Computed properties of Zr4Ti4Cu3Ag (I4mm)

Zr4Ti4Cu3Ag was built from ZrTiAg (P4/nmm) by replacing 75% of the Ag by Cu in an ordered pattern.

How was it computed?
Structure relaxed by PBEsol in a DFT program. Relaxed separately: the machine-learned potential PET-OMat-S and r2SCAN.

Computing times, on virtual CPUs of a shared AMD EPYC server
Method | k-points | One run
PBEsol | 6×6×6 | 86 s on 1 CPU
r2SCAN | 6×6×6 | 74 s on 1 CPU
PET-OMat-S | n/a | under 1 s on 1 CPU
One run is the wall time to compute the 12-atom cell from scratch, at fixed geometry with those k-points, plus any analysis of its bands, orbitals and charges, which differs between methods.

A machine-learned potential finds that this structure, once disturbed, distorts and gains at least 5 meV per atom. The density of states is a broadened average over interpolated bands, and can be 20% or more from the value at the Fermi level itself.

Where are the atoms?
{"space_group": "I4mm (No. 107)", "abc_angstrom": [4.796, 4.796, 18.005], "angles": [90, 90, 90], "sites": [["Ti", "4b", 0, 0.5, 0.2164], ["Ti", "2a", 0, 0, 0.2805], ["Ti", "2a", 0, 0, 0.7839], ["Zr", "4b", 0, 0.5, 0.3805], ["Zr", "2a", 0, 0, 0.6211], ["Zr", "2a", 0, 0, 0.1154], ["Cu", "4b", 0, 0.5, 0.0377], ["Ag", "2a", 0, 0, 0.4666], ["Cu", "2a", 0, 0, 0.9634]]}

What does the calculation predict?
Property | PBEsol | PET-OMat-S | r2SCAN
Formation energy (eV/atom) | −0.055 | −0.051 | −0.042
Volume per atom (Å³) | 17.25 | 17.99 | 17.80
Bulk modulus (GPa) | 120 | n/a | n/a
Density of states within 0.4 eV of E_F (states/eV per atom) | 0.92 | n/a | 0.84
Shear modulus (GPa) | 41 | n/a | n/a

It has no band gap in PBEsol, and the states at the Fermi level are mainly Ti d and Zr d.

What is known of its stability?
At 0 K, PBEsol finds no imaginary vibration at the zone centre, though r2SCAN finds it unstable, with imaginary vibration at the zone centre (down to 49i cm⁻¹).